Relaxed structures: K2WO4

Biaxial strain was applied to K2WO4 in the (001) plane. Positive strain is tensile. The atoms and the rest of the lattice relaxed, so that the only stress is the imposed one.

K2WO4 (C2/m), -0.8% biaxial strain in the (001) plane, relaxed in PBEsol:
{"group": "C2/m", "cell": {"a": 12.223, "b": 6.052, "c": 7.524, "beta": 115.59}, "sites": [["K", "4i", 0.0092, 0.5, 0.2344], ["K", "4i", 0.1552, 0, 0.7472], ["O", "4i", 0.0872, 0, 0.362], ["O", "4i", 0.1651, 0.5, 0.6163], ["O", "8j", 0.1423, 0.2403, 0.0743], ["W", "4i", 0.1759, 0, 0.2258]]}

K2WO4 (C2/m), +0.8% biaxial strain in the (001) plane, relaxed in PBEsol:
{"group": "C2/m", "cell": {"a": 12.42, "b": 6.149, "c": 7.517, "beta": 116.36}, "sites": [["K", "4i", 0.0083, 0.5, 0.2328], ["K", "4i", 0.1567, 0, 0.7493], ["O", "4i", 0.0884, 0, 0.3624], ["O", "4i", 0.1666, 0.5, 0.6136], ["O", "8j", 0.142, 0.2371, 0.0744], ["W", "4i", 0.1756, 0, 0.2267]]}

K2WO4 (C2/m), +1.6% biaxial strain in the (001) plane, relaxed in PBEsol:
{"group": "C2/m", "cell": {"a": 12.519, "b": 6.198, "c": 7.512, "beta": 116.73}, "sites": [["K", "4i", 0.0079, 0.5, 0.2321], ["K", "4i", 0.1576, 0, 0.7503], ["O", "4i", 0.089, 0, 0.3625], ["O", "4i", 0.1675, 0.5, 0.6122], ["O", "8j", 0.1419, 0.2355, 0.0743], ["W", "4i", 0.1754, 0, 0.2271]]}

K2WO4 (C2/m), +1.6% biaxial strain in the (001) plane, relaxed in r2SCAN:
{"group": "C2/m", "cell": {"a": 12.577, "b": 6.185, "c": 7.525, "beta": 116.49}, "sites": [["K", "4i", 0.0076, 0.5, 0.2321], ["K", "4i", 0.157, 0, 0.7491], ["O", "4i", 0.0881, 0, 0.3601], ["O", "4i", 0.1693, 0.5, 0.6127], ["O", "8j", 0.1421, 0.2353, 0.0747], ["W", "4i", 0.175, 0, 0.2268]]}

K2WO4 (C2/m), +1.6% biaxial strain in the (001) plane, other dimensions held, relaxed in PBEsol:
{"group": "C2/m", "cell": {"a": 12.519, "b": 6.198, "c": 7.542, "beta": 116.32}, "sites": [["K", "4i", 0.0081, 0.5, 0.2325], ["K", "4i", 0.1576, 0, 0.7499], ["O", "4i", 0.0885, 0, 0.3621], ["O", "4i", 0.1683, 0.5, 0.6131], ["O", "8j", 0.1421, 0.2355, 0.0756], ["W", "4i", 0.1753, 0, 0.2273]]}
